Computed properties of YPt2Al3 (P6/mmm)

YPt2Al3 was derived from UNi2Al3 (P6/mmm) by replacing Ni by Pd, then replacing U by Y, then replacing Pd by Pt.

Method
The geometry is from r2SCAN (our DFT code, 500 eV cutoff) under symmetry constraints. Values from the hybrid HSE06 (our DFT code) and PBEsol (our DFT code) follow a separate relaxation.

Computing times, on virtual CPUs of a shared AMD EPYC server
Method | k-points | One run
r2SCAN (our DFT code) | 8×8×9 | 30 s on 1 CPU
r2SCAN (VASP) | 8×8×9 | not given
PBEsol (our DFT code) | 8×8×9 | 18 s on 1 CPU
r2SCAN+SOC (VASP) | 8×8×9 | not given
r2SCAN+rVV10 (VASP) | 8×8×9 | not given
mBEEF (VASP) | 8×8×9 | not given
HSE06 (our DFT code) | 7×7×7 | 45 s on 4 CPUs
HSEsol (our DFT code) | 7×7×7 | 35 s on 4 CPUs
One run is the wall time to compute the 6-atom cell from scratch, at fixed geometry with those k-points, plus any analysis of its bands, orbitals and charges, which differs between methods.

HSE06 tends to make a metal's bands too wide and its moments too large, so a GGA is often nearer to measurement. The density of states is a broadened average over interpolated bands, and can be 20% or more from the value at the Fermi level itself.

Structure
The crystal is hexagonal (P6/mmm). Its primitive cell in JSON:
{"lattice_angstrom": [[5.3772, 0.0, 0.0], [-2.6886, 4.6568, 0.0], [0.0, 0.0, 4.1782]], "species": ["Al", "Al", "Al", "Pt", "Pt", "Y"], "fractional": [[0.5, 0.0, 0.5], [0.5, 0.5, 0.5], [0.0, 0.5, 0.5], [0.3333, 0.6667, 0.0], [0.6667, 0.3333, 0.0], [0.0, 0.0, 0.0]]}

Properties
Formation energy (eV/atom): r2SCAN gives −1.097, HSE06 gives −1.156, PBEsol gives −1.010
Volume per atom (Å³): r2SCAN gives 17.44, HSE06 gives 17.41, PBEsol gives 17.22
Bulk modulus (GPa): HSE06 gives 140, PBEsol gives 141
Density of states at E_F (states/eV per atom): r2SCAN gives 0.38, HSE06 gives 0.37, PBEsol gives 0.41
Shear modulus (GPa): HSE06 gives 80, PBEsol gives 74
Debye temperature from elasticity (K): HSE06 gives 382, PBEsol gives 369

It has no band gap in r2SCAN. It has none in HSE06 or HSEsol either.

Experiment
A sample of this composition has been made, with a cell that fits Cmmm (Eustermann et al., 2018).

Stability
At 0 K, r2SCAN finds no imaginary vibration at the zone centre.